Relaxed structures: SnGeSi2O8

In SnGeSi2O8, every Ge atom was replaced by C, Ti or Hf. Each began in the structure of SnGeSi2O8, and the atoms and the lattice relaxed within its symmetry.

SnHfSi2O8 (Cmmm), held on the lattice of SnGeSi2O8, relaxed in PBE:
{"group": "Cmmm", "cell": {"a": 6.206, "b": 6.371, "c": 5.785}, "sites": [["Hf", "2a", 0, 0, 0], ["O", "4i", 0, 0.3217, 0], ["O", "4j", 0, 0.3204, 0.5], ["O", "8o", 0.2237, 0, 0.2497], ["Si", "4l", 0, 0.5, 0.2503], ["Sn", "2d", 0, 0, 0.5]]}
